Hg2BeTe3 (P-3m1)

Hg2BeTe3 was built from Hg2ZnTe3 (P-3m1; itself made from HgTe by substitution) by replacing Zn by Be.

We optimised the atoms and lattice with plane-wave r2SCAN in our DFT code, keeping the symmetry. For comparison we relaxed it with PBEsol (GPAW), the machine-learned potential PET-OMat-S and LAK (VASP).

Computing times, on virtual CPUs of a shared AMD EPYC server
Method | k-points | One run
r2SCAN (our DFT code) | 10×10×3 | 33 s on 1 CPU
r2SCAN (VASP) | 10×10×3 | not given
PBEsol (GPAW) | 10×10×3 | not given
LAK (VASP) | 10×10×3 | not given
HSE06 (our DFT code) | 8×8×3 | 32 s on 4 CPUs
HISS (our DFT code) | 8×8×3 | 33 s on 4 CPUs
PET-OMat-S | n/a | under 1 s on 1 CPU
One run is the wall time to compute the 6-atom cell from scratch, at fixed geometry with those k-points, plus any analysis of its bands, orbitals and charges, which differs between methods.

A machine-learned potential finds that this structure, once disturbed, distorts and gains at least 181 meV per atom. The density of states is a broadened average over interpolated bands, and can be 20% or more from the value at the Fermi level itself.

The crystal is trigonal (P-3m1). Its primitive cell in JSON:
{"lattice_angstrom": [[4.0977, 0.0, 0.0], [-2.0488, 3.5487, 0.0], [0.0, 0.0, 10.4284]], "species": ["Be", "Te", "Te", "Te", "Hg", "Hg"], "fractional": [[0.0, 0.0, 0.5], [0.0, 0.0, 0.0], [0.6667, 0.3333, 0.3662], [0.3333, 0.6667, 0.6338], [0.6667, 0.3333, 0.8237], [0.3333, 0.6667, 0.1763]]}

Property | r2SCAN | PBEsol | PET-OMat-S | LAK
Formation energy (eV/atom) | 0.035 | −0.003 | 0.064 | n/a
Volume per atom (Å³) | 25.27 | 24.25 | 25.83 | 27.39
Density of states at E_F (states/eV per atom) | 0.51 | 0.49 | n/a | 0.60
Highest phonon at Γ (cm⁻¹) | n/a | n/a | 231 | n/a

It has no band gap in r2SCAN, and the states at the Fermi level are mainly Te p. It has none in HSE06 or HISS either.

At 0 K, BEEF-vdW in the program VASP finds it unstable, with imaginary vibration at the zone centre (down to 93i cm⁻¹). In r2SCAN it is unstable against its elements.